Relaxed structures: HfZr2TiN4

In HfZr2TiN4, one N atom in 16 (next to 2 Hf, 1 Ti and 3 Zr) was replaced by C, S or Cl. All runs used one cell of 32 atoms, in which the atoms and the lattice relaxed.

HfZr2TiN4 (P2/m), relaxed in PBEsol (VASP):
{"group": "P2/m", "cell": {"a": 5.446, "b": 3.154, "c": 5.482, "beta": 109.37}, "sites": [["Hf", "1g", 0.5, 0, 0.5], ["N", "2m", 0.2416, 0, 0.7362], ["N", "2n", 0.2501, 0.5, 0.2613], ["Ti", "1f", 0, 0.5, 0.5], ["Zr", "1a", 0, 0, 0], ["Zr", "1e", 0.5, 0.5, 0]]}

C substituting for N (next to 2 Hf, 1 Ti and 3 Zr) in HfZr2TiN4 (P2/m), 1 in 16, relaxed in PBEsol (VASP):
32
Lattice="0 6.3241 0 5.4875 -3.1621 0.0072 -1.8428 0 -10.2952" pbc="T T T"
Ti 0.862 1.581 -10.269
N 1.764 -0.001 -9.045
C -0.875 1.581 -9.021
N 1.764 3.163 -9.045
N -0.869 4.743 -9.005
Zr 2.751 -1.581 -7.721
Hf -0.009 0.003 -7.719
Zr 2.735 1.581 -7.715
Hf -0.009 3.159 -7.719
N 3.707 0.006 -6.378
N 0.857 1.581 -6.427
N 3.707 3.156 -6.378
N 0.851 4.743 -6.413
Zr 1.822 0.003 -5.135
Ti -0.913 1.581 -5.142
Ti 4.566 1.581 -5.134
Zr 1.822 3.159 -5.135
N 2.803 -1.581 -3.861
N -0.066 -0.001 -3.901
N 2.802 1.581 -3.855
N -0.066 3.163 -3.901
Hf 3.653 -0.001 -2.574
Zr 0.911 1.581 -2.573
Hf 3.653 3.163 -2.574
Zr 0.915 4.743 -2.585
N 4.505 -1.581 -1.285
N 4.505 1.581 -1.301
N 1.888 -0.005 -1.249
N 1.888 3.167 -1.249
Zr 0.003 0 -0.007
Zr 0.003 3.162 -0.007
Ti 2.74 4.743 0.002

S substituting for N (next to 2 Hf, 1 Ti and 3 Zr) in HfZr2TiN4 (P2/m), 1 in 16, relaxed in PBEsol (VASP):
32
Lattice="0 6.3839 0 5.524 -3.192 0.0195 -1.878 0 -10.3934" pbc="T T T"
S -0.863 1.596 -9.157
N 1.747 -0.008 -9.108
N 1.747 3.2 -9.108
N -0.895 4.788 -9.066
Zr 2.725 1.596 -7.781
Zr 2.655 -1.596 -7.683
Hf 0.019 -0.095 -7.667
Hf 0.019 3.287 -7.667
N 0.842 1.596 -6.458
N 3.72 0.011 -6.416
N 3.72 3.181 -6.416
N 0.84 4.788 -6.377
Zr 1.832 0.003 -5.177
Ti -0.932 1.596 -5.194
Ti 4.586 1.596 -5.165
Zr 1.832 3.189 -5.177
N 2.808 -1.596 -3.884
N -0.07 0.018 -3.935
N 2.796 1.596 -3.88
N -0.07 3.174 -3.935
Hf 3.669 -0.007 -2.607
Zr 0.907 1.596 -2.582
Hf 3.669 3.199 -2.607
Zr 0.896 4.788 -2.611
N 4.531 1.596 -1.425
N 4.525 -1.596 -1.304
N 1.892 -0.006 -1.275
N 1.892 3.198 -1.275
Zr 5.438 0.12 -0.069
Ti 2.951 1.596 -0.104
Zr 5.438 3.072 -0.069
Ti 2.747 4.788 0.006

Cl substituting for N (next to 2 Hf, 1 Ti and 3 Zr) in HfZr2TiN4 (P2/m), 1 in 16, relaxed in PBEsol (VASP):
32
Lattice="0 6.3817 0 5.524 -3.1908 0.0177 -1.8746 0 -10.3961" pbc="T T T"
Cl -0.839 1.595 -9.17
N 1.731 0.008 -9.116
N 1.731 3.183 -9.116
N -0.897 4.786 -9.066
Zr 2.728 1.595 -7.783
Zr 2.628 -1.595 -7.676
Hf 0.035 -0.124 -7.641
Hf 0.035 3.315 -7.641
N 0.837 1.595 -6.471
N 3.723 0.006 -6.425
N 3.723 3.185 -6.425
N 0.842 4.786 -6.359
Zr 1.836 0 -5.184
Ti -0.932 1.595 -5.201
Zr 1.836 3.191 -5.184
Ti -0.935 4.786 -5.184
N 2.811 -1.595 -3.883
N -0.067 0.02 -3.934
N 2.799 1.595 -3.885
N -0.067 3.171 -3.934
Hf 3.672 -0.01 -2.611
Zr 0.91 1.595 -2.58
Hf 3.672 3.201 -2.611
Zr 0.899 4.786 -2.61
N 4.539 1.595 -1.447
N 4.531 -1.595 -1.299
N 1.891 0.008 -1.261
N 1.891 3.182 -1.261
Zr 5.421 0.144 -0.087
Ti 2.995 1.595 -0.14
Zr 5.421 3.047 -0.087
Ti 2.735 4.786 0.009
